Ni6MnBi (R-3m)

This crystal was modelled from Ni3Sn (Pm-3m) by replacing Sn by Bi, then making a 2 + 2 superlattice of Bi and Mn (111) planes.

How was it computed?
Structure relaxed by PBEsol in our DFT code. Also run on that structure: the hybrid HSE06 (our DFT code) and r2SCAN (VASP). Relaxed separately: the machine-learned potential PET-OMat-S.

Computing times, on virtual CPUs of a shared Intel Xeon server
Method | k-points | One run
PBEsol (our DFT code) | 7×7×7 | 2.9 min on 2 CPUs
r2SCAN (VASP) | 7×7×7 | not given
HSE06 (our DFT code) | 7×7×7 | 8.6 min on 16 CPUs
HISS (our DFT code) | 7×7×7 | 6.8 min on 16 CPUs
PET-OMat-S | n/a | under 1 s on 1 CPU
PBEsol+DMFT (w2dynamics) | 8×8×8 | not given
One run is the wall time to compute the 16-atom cell from scratch, at fixed geometry with those k-points, plus any analysis of its bands, orbitals and charges, which differs between methods. DMFT's k-points and times are for primitive cells, which can have fewer atoms, and one run covers its bands and all the iterations of its loop.

The formation energy's elemental references include antiferromagnetic fcc Mn. HSE06 tends to make a metal's bands too wide and its moments too large, so a GGA is often nearer to measurement. The density of states is a broadened average over interpolated bands, and can be 20% or more from the value at the Fermi level itself. The spins were started parallel, and another order may lie lower.

Where are the atoms?
data_Ni6MnBi
_symmetry_space_group_name_H-M 'R-3m'
_symmetry_Int_Tables_number 166
_cell_length_a 5.156
_cell_length_b 5.156
_cell_length_c 25.302
_cell_angle_alpha 90
_cell_angle_beta 90
_cell_angle_gamma 120
loop_
_atom_site_label
_atom_site_fract_x
_atom_site_fract_y
_atom_site_fract_z
Ni1 0.5042 0.0084 0.1282
Ni2 0.3243 0.1621 0.0464
Mn1 0 0 0.1274
Bi1 0 0 0.375

What is known of its stability?
At 0 K, PET-OMat-S finds no imaginary vibration in a supercell of 64 atoms. In PBEsol it is unstable against its elements.

What does the calculation predict?
Formation energy (eV/atom): PBEsol gives 0.049, PET-OMat-S gives 0.040
Spin moment per atom (μB): PBEsol gives 0.61, HSE06 gives 1.00, r2SCAN gives 0.79
Volume per atom (Å³): PBEsol gives 12.14, PET-OMat-S gives 12.66
Bulk modulus (GPa): PET-OMat-S gives 154
Density of states within 0.4 eV of E_F (states/eV per atom): PBEsol gives 0.98, HSE06 gives 0.17, r2SCAN gives 0.63

It has no band gap in PBEsol, and the states at the Fermi level are mainly Ni d. It has none in HSE06 or HISS either. Dynamical mean-field theory (PBEsol+DMFT in w2dynamics; U = 6 eV and J = 0.76 eV on Mn d; U = 8.5 eV and J = 0.93 eV on Ni d) describes the paramagnet at 600 K. Such results depend on U and J. The paramagnet is a metal whose carriers scatter off the localised d electrons of Mn, so no mass enhancement is given. It has unscreened d moments of up to 3.6 μB.